Relaxed structures: In3PAsSb

Biaxial strain was applied to In3PAsSb in the (100) plane. Positive strain is tensile. Indices refer to the conventional cell of the ordered crystal (Cm). The atoms and the rest of the lattice relaxed, so that the only stress is the imposed one.

In3PAsSb (Cm), -1.2% biaxial strain in the (100) plane, relaxed in PBEsol (GPAW):
{"group": "Cm", "cell": {"a": 14.488, "b": 4.291, "c": 6.068, "beta": 114.74}, "sites": [["As", "2a", 0.3316, 0.5, 0.0795], ["In", "2a", 0.0044, 0, 0.0335], ["In", "2a", 0.1745, 0.5, 0.6562], ["In", "2a", 0.3212, 0, 0.317], ["P", "2a", 0.1682, 0, 0.4191], ["Sb", "2a", 0.0001, 0.5, 0.7447]]}

In3PAsSb (Cm), +1.2% biaxial strain in the (100) plane, relaxed in PBEsol (GPAW):
{"group": "Cm", "cell": {"a": 14.349, "b": 4.395, "c": 6.215, "beta": 115.65}, "sites": [["As", "2a", 0.3309, 0.5, 0.082], ["In", "2a", 0.0042, 0, 0.0298], ["In", "2a", 0.1744, 0.5, 0.6525], ["In", "2a", 0.3214, 0, 0.314], ["P", "2a", 0.1686, 0, 0.4219], ["Sb", "2a", 0.0004, 0.5, 0.7497]]}

In3PAsSb (Cm), +2.4% biaxial strain in the (100) plane, relaxed in PBEsol (GPAW):
{"group": "Cm", "cell": {"a": 14.283, "b": 4.447, "c": 6.289, "beta": 116.11}, "sites": [["As", "2a", 0.3306, 0.5, 0.0832], ["In", "2a", 0.0041, 0, 0.0279], ["In", "2a", 0.1742, 0.5, 0.6508], ["In", "2a", 0.3216, 0, 0.3127], ["P", "2a", 0.1688, 0, 0.4231], ["Sb", "2a", 0.0006, 0.5, 0.7523]]}

In3PAsSb (Cm), +2.4% biaxial strain in the (100) plane, other dimensions held, relaxed in PBEsol (GPAW):
{"group": "Cm", "cell": {"a": 14.477, "b": 4.447, "c": 6.289, "beta": 115.73}, "sites": [["As", "2a", 0.3309, 0.5, 0.0821], ["In", "2a", 0.0042, 0, 0.0294], ["In", "2a", 0.1743, 0.5, 0.6526], ["In", "2a", 0.3216, 0, 0.3142], ["P", "2a", 0.1686, 0, 0.4214], ["Sb", "2a", 0.0005, 0.5, 0.7505]]}
